Computed properties of CrMnCo4Al2 (P4/mmm)

CrMnCo4Al2 was derived from CrMnRh4Al2 (P4/mmm) by replacing Rh by Co.

PBEsol: plane-wave DFT (VASP), gave the structure
SevenNet-l3i5: machine-learned potential, relaxed for itself

Computing times, on virtual CPUs of a shared AMD EPYC server
Method | k-points | One run
PBEsol (VASP) | 9×9×7 | not given
r2SCAN (our DFT code) | 9×9×7 | 55 s on 1 CPU
HSE06 (our DFT code) | 7×7×6 | 58 s on 8 CPUs
SevenNet-l3i5 | n/a | under 1 s on 1 CPU
PBEsol+DMFT (w2dynamics) | 10×10×8 | not given
One run is the wall time to compute the 8-atom cell from scratch, at fixed geometry with those k-points, plus any analysis of its bands, orbitals and charges, which differs between methods. DMFT's k-points and times are for primitive cells, which can have fewer atoms, and one run covers its bands and all the iterations of its loop.

The formation energy's elemental references include antiferromagnetic fcc Mn. The anisotropy is the energy with the spins across an axis, as a mean over such directions, less that with them along it. Here that axis is the crystal's main axis of symmetry. It is the spin-orbit part alone, with no dipolar or shape energy, for a perfectly ordered crystal at 0 K, from the magnetic force theorem on a finer k-mesh than the one listed (in the first method, 16×16×12). In tests on 17 metals, PBEsol gave the measured sign for 16, but came within a factor of two for only 10. The spins were started parallel, and another order may lie lower.

The crystal is tetragonal (P4/mmm). Its primitive cell in JSON:
{"lattice_angstrom": [[3.9714, 0.0, 0.0], [0.0, 3.9714, 0.0], [0.0, 0.0, 5.6624]], "species": ["Al", "Al", "Cr", "Mn", "Co", "Co", "Co", "Co"], "fractional": [[0.0, 0.0, 0.5], [0.5, 0.5, 0.0], [0.0, 0.0, 0.0], [0.5, 0.5, 0.5], [0.0, 0.5, 0.2471], [0.0, 0.5, 0.7529], [0.5, 0.0, 0.2471], [0.5, 0.0, 0.7529]]}

Property | Method and value
Formation energy (eV/atom) | PBEsol gives −0.297, SevenNet-l3i5 gives −0.358
Spin moment per atom (μB) | PBEsol gives 0.88
Volume per atom (Å³) | PBEsol gives 11.16, SevenNet-l3i5 gives 11.59
Magnetocrystalline anisotropy (positive for an easy axis), in meV/atom | PBEsol gives 0.028

It has no band gap in PBEsol, and the states at the Fermi level are mainly Co d and Cr d. Dynamical mean-field theory (PBEsol+DMFT in w2dynamics; U = 7.3 eV and J = 0.88 eV on Co d; U = 4.5 eV and J = 0.7 eV on Cr d; U = 6 eV and J = 0.76 eV on Mn d) describes the paramagnet at 600 K. Such results depend on U and J. The paramagnet is a metal whose carriers scatter off the localised d electrons of Mn, so no mass enhancement is given. It has unscreened d moments of up to 3.3 μB.

At 0 K, PBEsol in our DFT code finds no imaginary vibration at the zone centre.